Tetragonal ZrFeCoSi from first principles

This crystal was built from TiFeCoSi (F-43m) by rearranging the Si and Ti atoms into a pattern of space group P4222, then replacing Ti by Zr.

Structure relaxed by PBEsol in the program VASP. Relaxed separately: the machine-learned potential PET-OMat-S.

Computing times, on virtual CPUs of a shared Intel Xeon server
Method | k-points | One run
PBEsol (VASP) | 6×6×6 | not given
r2SCAN (VASP) | 6×6×6 | not given
PET-OMat-S | n/a | under 1 s on 1 CPU
PBEsol+DMFT (w2dynamics) | 6×6×6 | 15 min on 8 CPUs
One run is the wall time to compute the 16-atom cell from scratch, at fixed geometry with those k-points, plus any analysis of its bands, orbitals and charges, which differs between methods. DMFT's k-points and times are for primitive cells, which can have fewer atoms, and one run covers its bands and all the iterations of its loop.

The properties listed below are for a state with no moment on Co or Fe. The density of states is a broadened average over interpolated bands, and can be 20% or more from the value at the Fermi level itself.

The crystal is tetragonal (P4222). Its primitive cell in POSCAR format:
ZrFeCoSi
1.0
-6.0156 0 0
0 0 6.0156
0 5.6722 0
Si Zr Fe Co
4 4 4 4
Direct
0.5 0.5 0.5
0.5 0 0
0 0 0
0.5 0 0.5
0 0.5 0
0 0 0.5
0 0.5 0.5
0.5 0.5 0
0.2679 0.7679 0.75
0.2679 0.2321 0.25
0.7321 0.7679 0.25
0.7321 0.2321 0.75
0.7201 0.2201 0.25
0.7201 0.7799 0.75
0.2799 0.2201 0.75
0.2799 0.7799 0.25

At 0 K, PET-OMat-S finds almost no stiffness against one strain.

Property | PBEsol | PET-OMat-S
Formation energy (eV/atom) | −0.413 | −0.335
Volume per atom (Å³) | 12.83 | 13.32
Density of states within 0.4 eV of E_F (states/eV per atom) | 0.82 | n/a

It has no band gap in PBEsol, and the states at the Fermi level are mainly Co d and Fe d. Dynamical mean-field theory (PBEsol+DMFT in w2dynamics; U = 7.3 eV and J = 0.88 eV on Co d; U = 6.6 eV and J = 0.82 eV on Fe d) describes the paramagnet at 600 K. Such results depend on U and J. The paramagnet is a Fermi liquid. It has a mass enhancement of 1.4 and no large unscreened d moment.